Relaxed structures: ScIn2Ga2N5

In ScIn2Ga2N5, every Ga atom was replaced by B or Al. Each began in the structure of ScIn2Ga2N5, and the atoms and the lattice relaxed within its symmetry.

ScIn2Ga2N5 (R3m), relaxed in PBEsol (Quantum ESPRESSO):
{"group": "R3m", "cell": {"a": 3.367, "c": 41.523}, "sites": [["Ga", "3a", 0, 0, 0.6013], ["Ga", "3a", 0, 0, 0.9961], ["In", "3a", 0, 0, 0.3959], ["In", "3a", 0, 0, 0.8008], ["N", "3a", 0, 0, 0.1545], ["N", "3a", 0, 0, 0.3436], ["N", "3a", 0, 0, 0.5546], ["N", "3a", 0, 0, 0.7493], ["N", "3a", 0, 0, 0.9493], ["Sc", "3a", 0, 0, 0.2044]]}

ScIn2B2N5 (R3m), unstable to distortion according to a learned potential, relaxed in PBEsol (Quantum ESPRESSO):
{"group": "R3m", "cell": {"a": 3.136, "c": 39.7}, "sites": [["B", "3a", 0, 0, 0.0115], ["B", "3a", 0, 0, 0.3965], ["In", "3a", 0, 0, 0.2001], ["In", "3a", 0, 0, 0.6117], ["N", "3a", 0, 0, 0.049], ["N", "3a", 0, 0, 0.2525], ["N", "3a", 0, 0, 0.4335], ["N", "3a", 0, 0, 0.6656], ["N", "3a", 0, 0, 0.8402], ["Sc", "3a", 0, 0, 0.7894]]}

ScIn2B2N5 (R3m), unstable to distortion according to a learned potential, relaxed in r2SCAN (VASP):
{"group": "R3m", "cell": {"a": 3.165, "c": 39.665}, "sites": [["B", "3a", 0, 0, 0.0116], ["B", "3a", 0, 0, 0.3967], ["In", "3a", 0, 0, 0.2001], ["In", "3a", 0, 0, 0.6114], ["N", "3a", 0, 0, 0.0489], ["N", "3a", 0, 0, 0.2526], ["N", "3a", 0, 0, 0.4335], ["N", "3a", 0, 0, 0.6653], ["N", "3a", 0, 0, 0.8406], ["Sc", "3a", 0, 0, 0.7894]]}

ScIn2Al2N5 (R3m), relaxed in HSE06 (VASP):
{"group": "R3m", "cell": {"a": 3.328, "c": 41.299}, "sites": [["Al", "3a", 0, 0, 0.0047], ["Al", "3a", 0, 0, 0.3978], ["In", "3a", 0, 0, 0.1996], ["In", "3a", 0, 0, 0.6052], ["N", "3a", 0, 0, 0.0503], ["N", "3a", 0, 0, 0.2513], ["N", "3a", 0, 0, 0.4432], ["N", "3a", 0, 0, 0.6579], ["N", "3a", 0, 0, 0.8453], ["Sc", "3a", 0, 0, 0.7948]]}

ScIn2Al2N5 (R3m), relaxed in PBEsol (Quantum ESPRESSO):
{"group": "R3m", "cell": {"a": 3.325, "c": 41.35}, "sites": [["Al", "3a", 0, 0, 0.0047], ["Al", "3a", 0, 0, 0.3979], ["In", "3a", 0, 0, 0.1994], ["In", "3a", 0, 0, 0.6053], ["N", "3a", 0, 0, 0.0504], ["N", "3a", 0, 0, 0.2511], ["N", "3a", 0, 0, 0.4435], ["N", "3a", 0, 0, 0.658], ["N", "3a", 0, 0, 0.8449], ["Sc", "3a", 0, 0, 0.7948]]}

ScIn2Al2N5 (R3m), relaxed in r2SCAN (VASP):
{"group": "R3m", "cell": {"a": 3.332, "c": 41.463}, "sites": [["Al", "3a", 0, 0, 0.0048], ["Al", "3a", 0, 0, 0.3978], ["In", "3a", 0, 0, 0.1996], ["In", "3a", 0, 0, 0.6054], ["N", "3a", 0, 0, 0.0502], ["N", "3a", 0, 0, 0.2512], ["N", "3a", 0, 0, 0.443], ["N", "3a", 0, 0, 0.6581], ["N", "3a", 0, 0, 0.8451], ["Sc", "3a", 0, 0, 0.7947]]}

ScIn2Al2N5 (R3m), held on the lattice of ScIn2Ga2N5, relaxed in HSE06 (VASP):
{"group": "R3m", "cell": {"a": 3.372, "c": 41.543}, "sites": [["Al", "3a", 0, 0, 0.0047], ["Al", "3a", 0, 0, 0.3979], ["In", "3a", 0, 0, 0.1994], ["In", "3a", 0, 0, 0.6049], ["N", "3a", 0, 0, 0.0503], ["N", "3a", 0, 0, 0.2513], ["N", "3a", 0, 0, 0.4434], ["N", "3a", 0, 0, 0.6578], ["N", "3a", 0, 0, 0.8454], ["Sc", "3a", 0, 0, 0.7947]]}

ScIn2Al2N5 (R3m), held on the lattice of ScIn2Ga2N5, relaxed in PBEsol (Quantum ESPRESSO):
{"group": "R3m", "cell": {"a": 3.367, "c": 41.523}, "sites": [["Al", "3a", 0, 0, 0.0047], ["Al", "3a", 0, 0, 0.398], ["In", "3a", 0, 0, 0.1992], ["In", "3a", 0, 0, 0.605], ["N", "3a", 0, 0, 0.0505], ["N", "3a", 0, 0, 0.2512], ["N", "3a", 0, 0, 0.4437], ["N", "3a", 0, 0, 0.658], ["N", "3a", 0, 0, 0.845], ["Sc", "3a", 0, 0, 0.7947]]}

ScIn2Al2N5 (R3m), held on the lattice of ScIn2Ga2N5, relaxed in r2SCAN (VASP):
{"group": "R3m", "cell": {"a": 3.379, "c": 41.673}, "sites": [["Al", "3a", 0, 0, 0.6021], ["Al", "3a", 0, 0, 0.9952], ["In", "3a", 0, 0, 0.395], ["In", "3a", 0, 0, 0.8006], ["N", "3a", 0, 0, 0.1547], ["N", "3a", 0, 0, 0.3419], ["N", "3a", 0, 0, 0.5568], ["N", "3a", 0, 0, 0.7487], ["N", "3a", 0, 0, 0.9497], ["Sc", "3a", 0, 0, 0.2053]]}
